Relaxed structures: RhPdZnGa

One point defect at a time was put into RhPdZnGa: Pd-on-Zn antisite; Rh-on-Ga antisite; Rh-on-Pd antisite. The perfect cell has 32 atoms. Its lattice was held, and the atoms relaxed.

RhPdZnGa (P4mm), relaxed in r2SCAN+D3(BJ)-ATM:
{"group": "P4mm", "cell": {"a": 3.034, "c": 5.929}, "sites": [["Ga", "1b", 0.5, 0.5, 0.2326], ["Pd", "1a", 0, 0, 0.489], ["Rh", "1a", 0, 0, 0.9986], ["Zn", "1b", 0.5, 0.5, 0.7464]]}

A neutral Pd-on-Zn antisite in RhPdZnGa (P4mm), 32-atom cell, relaxed in r2SCAN:
{"group": "I4mm", "cell": {"a": 8.598, "c": 11.904}, "sites": [["Ga", "2a", 0, 0, 0.1254], ["Ga", "2a", 0, 0, 0.6112], ["Ga", "4b", 0, 0.5, 0.114], ["Ga", "8c", 0.2494, 0.2494, 0.1159], ["Pd", "2a", 0, 0, 0.3628], ["Pd", "8d", 0, 0.2461, 0.7465], ["Pd", "8d", 0, 0.2642, 0.2412], ["Rh", "8d", 0, 0.2467, 0.9987], ["Rh", "8d", 0, 0.2533, 0.5023], ["Zn", "2a", 0, 0, 0.8745], ["Zn", "4b", 0, 0.5, 0.3761], ["Zn", "8c", 0.2452, 0.2452, 0.3735]]}

A neutral Pd-on-Zn antisite in RhPdZnGa (P4mm), 32-atom cell, relaxed in PBEsol:
{"group": "I4mm", "cell": {"a": 8.572, "c": 11.827}, "sites": [["Ga", "2a", 0, 0, 0.1264], ["Ga", "2a", 0, 0, 0.6119], ["Ga", "4b", 0, 0.5, 0.1143], ["Ga", "8c", 0.2494, 0.2494, 0.1164], ["Pd", "2a", 0, 0, 0.3629], ["Pd", "8d", 0, 0.2465, 0.7464], ["Pd", "8d", 0, 0.264, 0.2416], ["Rh", "8d", 0, 0.2465, 0.9985], ["Rh", "8d", 0, 0.2529, 0.5017], ["Zn", "2a", 0, 0, 0.874], ["Zn", "4b", 0, 0.5, 0.3759], ["Zn", "8c", 0.2454, 0.2454, 0.3731]]}

A neutral Pd-on-Zn antisite in RhPdZnGa (P4mm), 32-atom cell, relaxed in r2SCAN+D3(BJ)-ATM:
{"group": "I4mm", "cell": {"a": 8.581, "c": 11.858}, "sites": [["Ga", "2a", 0, 0, 0.1255], ["Ga", "2a", 0, 0, 0.6114], ["Ga", "4b", 0, 0.5, 0.1141], ["Ga", "8c", 0.2494, 0.2494, 0.1161], ["Pd", "2a", 0, 0, 0.3627], ["Pd", "8d", 0, 0.2462, 0.7466], ["Pd", "8d", 0, 0.2642, 0.2414], ["Rh", "8d", 0, 0.2467, 0.9986], ["Rh", "8d", 0, 0.2533, 0.5021], ["Zn", "2a", 0, 0, 0.8744], ["Zn", "4b", 0, 0.5, 0.376], ["Zn", "8c", 0.2454, 0.2454, 0.3734]]}

A neutral Rh-on-Ga antisite in RhPdZnGa (P4mm), 32-atom cell, relaxed in r2SCAN:
{"group": "I4mm", "cell": {"a": 8.598, "c": 11.904}, "sites": [["Ga", "2a", 0, 0, 0.6157], ["Ga", "4b", 0, 0.5, 0.1138], ["Ga", "8c", 0.2421, 0.2421, 0.1158], ["Pd", "8d", 0, 0.2457, 0.7443], ["Pd", "8d", 0, 0.2636, 0.2464], ["Rh", "2a", 0, 0, 0.1248], ["Rh", "8d", 0, 0.247, 0.5007], ["Rh", "8d", 0, 0.2553, 0.9957], ["Zn", "2a", 0, 0, 0.3622], ["Zn", "2a", 0, 0, 0.8812], ["Zn", "4b", 0, 0.5, 0.3748], ["Zn", "8c", 0.2484, 0.2484, 0.3734]]}

A neutral Rh-on-Ga antisite in RhPdZnGa (P4mm), 32-atom cell, relaxed in PBEsol:
{"group": "I4mm", "cell": {"a": 8.572, "c": 11.827}, "sites": [["Ga", "2a", 0, 0, 0.6163], ["Ga", "4b", 0, 0.5, 0.1144], ["Ga", "8c", 0.2424, 0.2424, 0.1164], ["Pd", "8d", 0, 0.2459, 0.7445], ["Pd", "8d", 0, 0.263, 0.2463], ["Rh", "2a", 0, 0, 0.1243], ["Rh", "8d", 0, 0.247, 0.5004], ["Rh", "8d", 0, 0.2551, 0.9957], ["Zn", "2a", 0, 0, 0.3617], ["Zn", "2a", 0, 0, 0.8809], ["Zn", "4b", 0, 0.5, 0.3744], ["Zn", "8c", 0.2485, 0.2485, 0.3731]]}

A neutral Rh-on-Ga antisite in RhPdZnGa (P4mm), 32-atom cell, relaxed in r2SCAN+D3(BJ)-ATM:
{"group": "I4mm", "cell": {"a": 8.581, "c": 11.858}, "sites": [["Ga", "2a", 0, 0, 0.6158], ["Ga", "4b", 0, 0.5, 0.114], ["Ga", "8c", 0.2422, 0.2422, 0.1159], ["Pd", "8d", 0, 0.2457, 0.7444], ["Pd", "8d", 0, 0.2635, 0.2465], ["Rh", "2a", 0, 0, 0.1248], ["Rh", "8d", 0, 0.247, 0.5005], ["Rh", "8d", 0, 0.2553, 0.9956], ["Zn", "2a", 0, 0, 0.3622], ["Zn", "2a", 0, 0, 0.8811], ["Zn", "4b", 0, 0.5, 0.3747], ["Zn", "8c", 0.2485, 0.2485, 0.3733]]}

A neutral Rh-on-Pd antisite in RhPdZnGa (P4mm), 32-atom cell, relaxed in r2SCAN:
{"group": "I4mm", "cell": {"a": 8.598, "c": 11.904}, "sites": [["Ga", "8d", 0, 0.2465, 0.1174], ["Ga", "8d", 0, 0.2504, 0.6156], ["Pd", "2a", 0, 0, 0.7444], ["Pd", "4b", 0, 0.5, 0.2448], ["Pd", "8c", 0.249, 0.249, 0.7449], ["Rh", "2a", 0, 0, 0.2409], ["Rh", "2a", 0, 0, 0.4998], ["Rh", "2a", 0, 0, 0.9958], ["Rh", "4b", 0, 0.5, 0.0003], ["Rh", "8c", 0.25, 0.25, 0.4996], ["Zn", "8d", 0, 0.2474, 0.3724], ["Zn", "8d", 0, 0.2512, 0.874]]}

A neutral Rh-on-Pd antisite in RhPdZnGa (P4mm), 32-atom cell, relaxed in PBEsol:
{"group": "I4mm", "cell": {"a": 8.572, "c": 11.827}, "sites": [["Ga", "8d", 0, 0.2468, 0.1177], ["Ga", "8d", 0, 0.2504, 0.6161], ["Pd", "2a", 0, 0, 0.7445], ["Pd", "4b", 0, 0.5, 0.2449], ["Pd", "8c", 0.2491, 0.2491, 0.745], ["Rh", "2a", 0, 0, 0.2413], ["Rh", "2a", 0, 0, 0.4996], ["Rh", "2a", 0, 0, 0.9958], ["Rh", "4b", 0, 0.5, 0], ["Rh", "8c", 0.25, 0.25, 0.9993], ["Zn", "8d", 0, 0.2477, 0.3722], ["Zn", "8d", 0, 0.2512, 0.8736]]}

A neutral Rh-on-Pd antisite in RhPdZnGa (P4mm), 32-atom cell, relaxed in r2SCAN+D3(BJ)-ATM:
{"group": "I4mm", "cell": {"a": 8.581, "c": 11.858}, "sites": [["Ga", "8d", 0, 0.2466, 0.1175], ["Ga", "8d", 0, 0.2504, 0.6157], ["Pd", "2a", 0, 0, 0.7445], ["Pd", "4b", 0, 0.5, 0.2449], ["Pd", "8c", 0.249, 0.249, 0.745], ["Rh", "2a", 0, 0, 0.2411], ["Rh", "2a", 0, 0, 0.4996], ["Rh", "2a", 0, 0, 0.9958], ["Rh", "4b", 0, 0.5, 0.0002], ["Rh", "8c", 0.25, 0.25, 0.4994], ["Zn", "8d", 0, 0.2475, 0.3723], ["Zn", "8d", 0, 0.2512, 0.8738]]}
